Crystal record: CuBiF4 (R-3m)

This crystal was derived from CuSbF4 (R-3m; itself made from HgF2 by substitution) by replacing Sb by Bi.

VASP relaxed the cell in r2SCAN, with PBE PAW potentials (F, Cu, Bi_d), a 520 eV cutoff, Gaussian smearing of 0.02 eV. That geometry also served for the hybrid HSE03 (VASP) and PBEsol+U (VASP; U = 7 eV on Cu d). A copy was also relaxed with PBE (Quantum ESPRESSO).

Computing times, on virtual CPUs of a shared server
Method | k-points | One run
r2SCAN (VASP) | 8×8×8 | not given
r2SCAN (GPAW) | 8×8×8 | 3.7 min on 8 CPUs
PBE (Quantum ESPRESSO) | 8×8×8 | not given
PBEsol+U (VASP) | 8×8×8 | not given
TPSS (VASP) | 8×8×8 | not given
HSE03 (VASP) | 4×4×4 | not given
One run is the wall time to compute the 6-atom cell from scratch, at fixed geometry with those k-points, plus any analysis of its bands, orbitals and charges, which differs between methods.

A machine-learned potential finds that this structure, once disturbed, distorts and gains at least 89 meV per atom. Spin-orbit coupling is left out of the properties listed below, though the crystal holds Bi.

data_CuBiF4
_symmetry_space_group_name_H-M 'R-3m'
_symmetry_Int_Tables_number 166
_cell_length_a 4.052
_cell_length_b 4.052
_cell_length_c 17.781
_cell_angle_alpha 90
_cell_angle_beta 90
_cell_angle_gamma 120
loop_
_atom_site_label
_atom_site_fract_x
_atom_site_fract_y
_atom_site_fract_z
F1 0 0 0.1323
F2 0 0 0.3742
Cu1 0 0 0
Bi1 0 0 0.5

Cu has 8 F at 2.35 to 2.45 Å; Bi has 8 F at 2.24 to 2.42 Å.

Method | Band gap (eV) | Formation energy (eV/atom) | Volume per atom (Å³) | Harmonic-mean electron mass (m_e)
r2SCAN | 1.06 | −1.960 | 14.04 | 0.902
HSE03 | 2.35 | n/a | n/a | n/a
PBE | 0.78 | −1.777 | 14.81 | 0.922
PBEsol+U | 2.70 | n/a | n/a | n/a

In r2SCAN the gap is nearly direct; the valence edge is mainly Cu d.

At 0 K, the machine-learned potential SevenNet-0 finds it unstable against strain.